Relaxed structures: PdAl2

The amount of Ca in PdAl2 was varied, by putting it in place of one Pd atom in cells of 60, 39 and 24 atoms. In each cell the atoms and the lattice relaxed.

PdAl2 (Fm-3m), relaxed in rSCAN (GPAW):
{"group": "Fm-3m", "cell": {"a": 5.902}, "sites": [["Al", "8c", 0.25, 0.25, 0.25], ["Pd", "4a", 0, 0, 0]]}

PdAl2 (Fm-3m), relaxed in LDA (SIESTA):
{"group": "Fm-3m", "cell": {"a": 5.866}, "sites": [["Al", "8c", 0.25, 0.25, 0.25], ["Pd", "4a", 0, 0, 0]]}

Ca substituting for Pd in PdAl2 (Fm-3m), 5% Ca, relaxed in r2SCAN (our DFT code):
60
Lattice="5.8598 -8.9644 -2.9515 -5.852 -2.9807 8.8472 -5.8574 -8.9604 -2.9588" pbc="T T T"
Al -1.375 -16.559 -4.499
Al -1.457 -13.63 -4.496
Pd -2.8 -12.052 -3.071
Pd -0.009 -14.931 -2.969
Pd 2.85 -11.87 -2.969
Ca -4.761 -10.064 -2.957
Al -4.516 -13.485 -1.628
Al -1.466 -10.262 -1.631
Al -1.559 -16.343 -1.464
Al -1.44 -13.506 -1.541
Al 1.421 -13.379 -1.489
Al 1.372 -10.393 -1.479
Al -1.58 -7.418 -1.504
Al -4.381 -7.256 -1.481
Al 1.405 -4.619 -1.459
Al 1.436 -7.421 -1.409
Al -3.123 -11.735 -0.199
Pd -5.772 -11.796 -0.105
Pd -0.222 -11.838 -0.061
Pd -3.112 -9.003 -0.098
Pd -3.008 -14.762 0.017
Pd 2.886 -8.898 0.022
Pd -0.15 -5.985 -0.003
Al -7.333 -13.183 1.334
Al -4.389 -19.179 1.404
Al 1.387 -10.392 1.44
Al -1.618 -7.442 1.444
Al -4.491 -16.29 1.471
Al -1.453 -13.422 1.539
Al -7.411 -10.39 1.519
Al -1.524 -10.282 1.514
Al -4.448 -7.399 1.515
Al 1.406 -7.391 1.502
Al -1.538 -4.416 1.464
Al -4.541 -13.423 1.558
Al -4.561 -10.284 1.576
Al -1.668 -1.507 1.574
Pd -6.126 -14.849 2.928
Pd -2.985 -11.878 2.869
Pd -0.052 -8.886 2.931
Pd -8.924 -11.934 2.985
Pd -5.993 -8.839 2.987
Pd -2.981 -5.887 3.041
Al -1.659 -13.421 4.329
Al -4.543 -4.263 4.279
Al -4.468 -16.29 4.38
Al -4.484 -13.372 4.396
Al -1.388 -10.544 4.447
Al -7.413 -10.358 4.428
Al -4.432 -10.391 4.352
Al -4.452 -7.5 4.433
Al -1.545 -7.525 4.374
Al -7.278 -13.178 4.485
Al -7.35 -7.273 4.468
Pd -5.83 -11.772 5.893
Pd -2.926 -9.085 5.874
Pd -8.82 -8.79 5.875
Pd -5.732 -5.838 5.989
Al -3.092 -5.676 6.043
Al -7.339 -7.358 7.376

Ca substituting for Pd in PdAl2 (Fm-3m), 5% Ca, relaxed in PBEsol (our DFT code):
60
Lattice="5.8366 -8.9504 -2.9415 -5.8315 -2.9775 8.8169 -5.841 -8.9501 -2.9511" pbc="T T T"
Al -1.372 -16.548 -4.487
Al -1.458 -13.624 -4.481
Pd -2.782 -12.036 -3.057
Pd -0.006 -14.922 -2.963
Pd 2.833 -11.853 -2.96
Ca -4.738 -10.059 -2.953
Al -4.504 -13.472 -1.628
Al -1.461 -10.233 -1.633
Al -1.561 -16.324 -1.464
Al -1.435 -13.503 -1.532
Al 1.408 -13.359 -1.487
Al 1.366 -10.38 -1.472
Al -1.579 -7.402 -1.501
Al -4.378 -7.271 -1.502
Al 1.402 -4.614 -1.452
Al 1.432 -7.409 -1.397
Al -3.125 -11.699 -0.232
Pd -5.747 -11.78 -0.114
Pd -0.24 -11.817 -0.066
Pd -3.107 -8.993 -0.104
Pd -3.007 -14.75 0.018
Pd 2.874 -8.889 0.022
Pd -0.155 -5.978 -0.003
Al -7.314 -13.166 1.322
Al -4.388 -19.173 1.415
Al 1.375 -10.379 1.435
Al -1.615 -7.434 1.44
Al -4.488 -16.269 1.469
Al -1.457 -13.407 1.536
Al -7.389 -10.384 1.509
Al -1.527 -10.265 1.511
Al -4.43 -7.394 1.509
Al 1.397 -7.383 1.499
Al -1.535 -4.408 1.459
Al -4.533 -13.405 1.55
Al -4.552 -10.271 1.565
Al -1.641 -1.497 1.551
Pd -6.125 -14.829 2.92
Pd -2.978 -11.864 2.86
Pd -0.052 -8.876 2.926
Pd -8.901 -11.92 2.974
Pd -5.979 -8.826 2.975
Pd -2.975 -5.879 3.029
Al -1.635 -13.392 4.33
Al -4.416 -10.372 4.329
Al -4.534 -4.254 4.26
Al -4.462 -16.267 4.365
Al -4.469 -13.355 4.378
Al -1.381 -10.538 4.434
Al -7.393 -10.341 4.411
Al -4.439 -7.489 4.421
Al -1.547 -7.516 4.359
Al -7.253 -13.15 4.471
Al -7.324 -7.26 4.454
Pd -5.802 -11.745 5.87
Pd -2.917 -9.082 5.853
Pd -8.792 -8.774 5.854
Pd -5.704 -5.826 5.974
Al -3.095 -5.643 6.048
Al -7.313 -7.343 7.349

Ca substituting for Pd in PdAl2 (Fm-3m), 5% Ca, relaxed in HSE06 (our DFT code):
60
Lattice="5.843 -8.9818 -2.967 -5.8197 -2.9717 8.8798 -5.8163 -8.9622 -2.9736" pbc="T T T"
Al -1.321 -16.621 -4.517
Pd -2.729 -12.057 -3.251
Pd 0.026 -14.95 -2.981
Pd 2.854 -11.885 -2.974
Ca -4.703 -10.071 -2.938
Al -4.448 -13.457 -1.705
Al -1.464 -10.289 -1.687
Al -1.436 -13.486 -1.625
Al -1.544 -16.32 -1.474
Al 1.433 -13.401 -1.49
Al 1.365 -10.423 -1.475
Al -1.567 -7.435 -1.504
Al -4.344 -7.246 -1.489
Al 1.409 -4.661 -1.509
Al 1.422 -7.441 -1.357
Al -3.072 -11.761 -0.177
Pd -0.262 -11.852 -0.068
Pd -5.684 -11.796 -0.112
Pd -3.109 -9.04 -0.113
Pd -2.982 -14.7 0.014
Pd 2.884 -8.914 0.036
Pd -0.156 -5.981 0.002
Al -7.271 -13.142 1.327
Al -4.332 -19.168 1.403
Al 1.375 -10.396 1.437
Al -4.443 -16.282 1.476
Al -7.364 -10.379 1.536
Al -1.512 -10.273 1.539
Al -4.407 -7.391 1.533
Al -1.602 -7.445 1.451
Al 1.41 -7.373 1.522
Al -1.519 -4.414 1.478
Al -4.51 -13.429 1.614
Al -1.421 -13.429 1.581
Al -4.527 -10.286 1.597
Al -1.662 -1.525 1.61
Pd -6.128 -14.873 2.936
Pd -2.947 -11.883 2.903
Pd -0.03 -8.882 2.94
Pd -8.885 -11.92 2.989
Pd -5.973 -8.813 2.983
Pd -2.94 -5.888 3.095
Al -7.252 -16.717 4.308
Al -4.437 -10.403 4.324
Al -4.517 -4.232 4.271
Al -4.42 -16.289 4.387
Al -4.442 -13.391 4.426
Al -1.626 -13.435 4.355
Al -7.366 -10.337 4.448
Al -1.552 -7.593 4.396
Al -7.206 -13.117 4.46
Al -1.329 -10.578 4.476
Al -4.424 -7.525 4.457
Al -7.312 -7.248 4.48
Pd -5.764 -11.762 5.925
Pd -2.928 -9.192 5.886
Pd -8.754 -8.775 5.901
Pd -5.662 -5.82 6.016
Al -3.053 -5.656 6.017
Al -7.285 -7.338 7.403

Ca substituting for Pd in PdAl2 (Fm-3m), 7.69% Ca, relaxed in r2SCAN (our DFT code):
39
Lattice="2.9435 8.8725 0.0193 8.8637 -0.0046 2.9857 -0.0227 2.9458 -8.8936" pbc="T T T"
Al 4.52 7.195 -7.497
Al 4.403 10.075 -7.462
Al 2.558 5.569 -6.322
Pd 2.781 2.935 -6.123
Pd 2.899 8.628 -6.062
Pd 8.798 8.878 -6.101
Pd 5.987 5.71 -5.874
Ca 8.809 4.019 -4.863
Al 10.173 7.386 -4.661
Al 4.295 4.211 -4.575
Al 4.42 7.34 -4.594
Al 7.445 7.415 -4.601
Al 4.373 10.223 -4.573
Al 7.287 10.302 -4.575
Al 10.243 10.126 -4.469
Al 1.428 4.32 -4.333
Pd 5.951 2.945 -3.119
Al 6.026 5.683 -3.115
Pd 5.905 8.723 -3.057
Pd 3.097 5.853 -2.909
Pd 8.837 5.958 -2.85
Al 1.608 1.423 -1.715
Al 4.489 1.387 -1.614
Al 7.405 1.377 -1.628
Al 4.328 4.146 -1.467
Al 1.48 4.344 -1.538
Al 7.459 4.219 -1.438
Al 10.393 7.309 -1.377
Al 7.362 7.415 -1.446
Al 4.304 7.531 -1.361
Pd 5.835 5.787 -0.199
Pd 8.886 8.764 -0.068
Pd 2.876 2.752 0.019
Pd 8.879 2.799 -0.02
Al 7.324 1.416 1.28
Al 4.551 1.312 1.368
Al 7.376 4.347 1.403
Al 7.28 7.319 1.367
Al 10.411 7.396 1.507

Ca substituting for Pd in PdAl2 (Fm-3m), 7.69% Ca, relaxed in PBEsol (our DFT code):
39
Lattice="2.9379 8.8666 0.0204 8.8332 0.0003 2.9799 -0.0247 2.9434 -8.8653" pbc="T T T"
Al 4.498 7.193 -7.463
Al 4.384 10.085 -7.451
Al 2.495 5.51 -6.341
Pd 2.764 2.932 -6.107
Pd 8.77 8.878 -6.086
Pd 2.892 8.642 -6.043
Pd 5.973 5.706 -5.843
Ca 8.759 4.016 -4.827
Al 4.28 4.205 -4.569
Al 4.409 7.344 -4.578
Al 7.423 7.418 -4.583
Al 10.144 7.399 -4.635
Al 4.363 10.221 -4.553
Al 7.268 10.299 -4.557
Al 10.215 10.142 -4.466
Al 1.422 4.316 -4.307
Pd 5.935 2.95 -3.109
Al 6.026 5.662 -3.122
Pd 5.886 8.732 -3.045
Pd 3.096 5.847 -2.906
Pd 8.797 5.96 -2.835
Al 1.59 1.413 -1.678
Al 4.473 1.394 -1.608
Al 7.378 1.381 -1.615
Al 4.318 4.147 -1.458
Al 1.481 4.343 -1.529
Al 7.438 4.212 -1.428
Al 10.366 7.307 -1.379
Al 7.334 7.424 -1.437
Al 4.294 7.526 -1.362
Pd 5.82 5.786 -0.201
Pd 8.867 8.763 -0.064
Pd 2.868 2.754 0.022
Pd 8.849 2.795 -0.004
Al 7.319 1.398 1.31
Al 4.546 1.318 1.366
Al 7.346 4.346 1.404
Al 7.256 7.319 1.365
Al 10.382 7.394 1.502

Ca substituting for Pd in PdAl2 (Fm-3m), 7.69% Ca, relaxed in HSE06 (our DFT code):
39
Lattice="2.9515 8.8805 0.0357 8.877 0.0044 2.9918 -0.0305 2.9346 -8.8798" pbc="T T T"
Al 4.519 7.181 -7.468
Al 4.421 10.067 -7.436
Al 2.508 5.514 -6.34
Pd 2.776 2.928 -6.115
Pd 8.804 8.881 -6.076
Pd 2.905 8.642 -6.048
Pd 6.002 5.697 -5.828
Ca 8.799 4.017 -4.843
Al 4.284 4.203 -4.565
Al 4.43 7.362 -4.584
Al 7.462 7.426 -4.574
Al 10.188 7.401 -4.629
Al 4.375 10.231 -4.547
Al 7.293 10.304 -4.549
Al 10.243 10.126 -4.443
Al 1.433 4.318 -4.296
Pd 5.965 2.964 -3.123
Al 6.034 5.692 -3.095
Pd 5.913 8.723 -3.031
Pd 3.127 5.858 -2.886
Pd 8.843 5.961 -2.811
Al 1.627 1.431 -1.711
Al 4.507 1.386 -1.612
Al 7.418 1.388 -1.621
Al 4.328 4.13 -1.452
Al 1.484 4.346 -1.522
Al 7.466 4.209 -1.409
Al 10.421 7.324 -1.361
Al 7.373 7.436 -1.416
Al 4.289 7.564 -1.328
Pd 5.832 5.793 -0.209
Pd 2.88 2.751 0.032
Pd 8.894 2.803 0.007
Pd 8.908 8.773 -0.049
Al 7.325 1.425 1.278
Al 4.568 1.315 1.371
Al 7.386 4.361 1.421
Al 7.295 7.325 1.378
Al 10.422 7.4 1.519

Ca substituting for Pd in PdAl2 (Fm-3m), 12.5% Ca, relaxed in r2SCAN (our DFT code):
{"group": "Fm-3m", "cell": {"a": 12.142}, "sites": [["Al", "32f", 0.1199, 0.1199, 0.3801], ["Al", "32f", 0.1576, 0.1576, 0.1576], ["Ca", "4a", 0, 0, 0], ["Pd", "4b", 0, 0, 0.5], ["Pd", "24d", 0, 0.25, 0.25]]}

Ca substituting for Pd in PdAl2 (Fm-3m), 12.5% Ca, relaxed in PBEsol (our DFT code):
{"group": "Fm-3m", "cell": {"a": 12.092}, "sites": [["Al", "32f", 0.1202, 0.1202, 0.3798], ["Al", "32f", 0.1544, 0.1544, 0.1544], ["Ca", "4a", 0, 0, 0], ["Pd", "4b", 0, 0, 0.5], ["Pd", "24d", 0, 0.25, 0.25]]}

Ca substituting for Pd in PdAl2 (Fm-3m), 12.5% Ca, relaxed in rSCAN (GPAW):
{"group": "Fm-3m", "cell": {"a": 12.134}, "sites": [["Al", "32f", 0.12, 0.12, 0.38], ["Al", "32f", 0.1563, 0.1563, 0.1563], ["Ca", "4a", 0, 0, 0], ["Pd", "4b", 0, 0, 0.5], ["Pd", "24d", 0, 0.25, 0.25]]}

Ca substituting for Pd in PdAl2 (Fm-3m), 12.5% Ca, relaxed in HSE06 (our DFT code):
{"group": "Fm-3m", "cell": {"a": 12.14}, "sites": [["Al", "32f", 0.1199, 0.1199, 0.3801], ["Al", "32f", 0.1568, 0.1568, 0.1568], ["Ca", "4a", 0, 0, 0], ["Pd", "4b", 0, 0, 0.5], ["Pd", "24d", 0, 0.25, 0.25]]}

Ca substituting for Pd in PdAl2 (Fm-3m), 12.5% Ca, relaxed in LDA (SIESTA):
{"group": "Fm-3m", "cell": {"a": 12.021}, "sites": [["Al", "32f", 0.1205, 0.1205, 0.3795], ["Al", "32f", 0.1528, 0.1528, 0.1528], ["Ca", "4a", 0, 0, 0], ["Pd", "4b", 0, 0, 0.5], ["Pd", "24d", 0, 0.25, 0.25]]}
